Computed properties of Ca4P2BrCl (I-4)

This crystal was derived from Zn2PBr (I-42d) by replacing 50% of the Br by Cl in an ordered pattern, then replacing Zn by Ca.

r2SCAN: meta-GGA DFT (VASP), gave the structure
HSE06: hybrid DFT (VASP), at the r2SCAN geometry
PBEsol: plane-wave DFT (VASP), relaxed for itself
MACE-MPA-0: machine-learned potential, relaxed for itself

Computing times, on virtual CPUs of a shared AMD EPYC server
Method | k-points | One run
r2SCAN (VASP) | 10×10×10 | 10 min on 16 CPUs
PBEsol (VASP) | 10×10×10 | 3.6 min on 8 CPUs
HSE06 (VASP) | 5×5×5 | 49 min on 16 CPUs
MACE-MPA-0 | n/a | under 1 s on 1 CPU
One run is the wall time to compute the 8-atom cell from scratch, at fixed geometry with those k-points, plus any analysis of its bands, orbitals and charges, which differs between methods.

A machine-learned potential finds that this structure, once disturbed, distorts and gains at least 263 meV per atom. The formation energy's elemental references include the Br2 molecule and orthorhombic P.

Band gap (eV): r2SCAN gives 1.69, HSE06 gives 2.00, PBEsol gives 1.26
Formation energy (eV/atom): r2SCAN gives −1.554, PBEsol gives −1.338, MACE-MPA-0 gives −1.417
Volume per atom (Å³): r2SCAN gives 34.26, PBEsol gives 33.16, MACE-MPA-0 gives 35.53
Bulk modulus (GPa): MACE-MPA-0 gives 23

In r2SCAN the gap is indirect; the valence edge is mainly P p.

At 0 K, MACE-MPA-0 finds no imaginary vibration in a supercell of 64 atoms.

Tetragonal, I-4 (No. 82), with a = 6.334 Å, c = 13.662 Å
P 2c (0, 1/2, 1/4), 2a (0, 0, 0)
Ca 8g (0.258, 0.280, 0.3721)
Cl 2d (1/2, 0, 1/4)
Br 2b (0, 0, 1/2)

Ca has 1 Br at 2.98, 1 Cl at 2.88 and 2 P at 2.71 to 2.72 Å.